Relaxed structures: Sc2AlN3

Films of Sc2AlN3 with (001) faces were cut to different thicknesses. Each has the bulk's composition, and bare surfaces. The in-plane lattice was held at the bulk's, and all atoms relaxed.

The (001) surface of Sc2AlN3 (I4/mmm), 6.5 Å film, relaxed in PBE (Quantum ESPRESSO):
6
Lattice="3.1256 0 0 0 3.1256 0 0 0 17.2486" pbc="T T F"
Sc 0 0 6.55
N 1.563 1.563 6.58
N 0 0 8.624
Al 1.563 1.563 8.624
Sc 0 0 10.699
N 1.563 1.563 10.668

The (001) surface of Sc2AlN3 (I4/mmm), 13.1 Å film, relaxed in PBE (Quantum ESPRESSO):
12
Lattice="3.1256 0 0 0 3.1256 0 0 0 23.7862" pbc="T T F"
Sc 0 0 6.552
N 1.563 1.563 6.586
N 0 0 8.632
Al 1.563 1.563 8.625
N 1.563 1.563 10.712
Sc 0 0 10.752
Sc 1.563 1.563 13.035
N 0 0 13.074
Al 0 0 15.162
N 1.563 1.563 15.155
N 0 0 17.2
Sc 1.563 1.563 17.234

The (001) surface of Sc2AlN3 (I4/mmm), 19.6 Å film, relaxed in PBE (Quantum ESPRESSO):
18
Lattice="3.1256 0 0 0 3.1256 0 0 0 30.3239" pbc="T T F"
Sc 0 0 6.553
N 1.563 1.563 6.587
N 0 0 8.633
Al 1.563 1.563 8.626
N 1.563 1.563 10.713
Sc 0 0 10.752
Sc 1.563 1.563 13.038
N 0 0 13.078
Al 0 0 15.162
N 1.563 1.563 15.162
N 0 0 17.246
Sc 1.563 1.563 17.286
Sc 0 0 19.572
N 1.563 1.563 19.611
N 0 0 21.691
Al 1.563 1.563 21.698
N 1.563 1.563 23.737
Sc 0 0 23.771
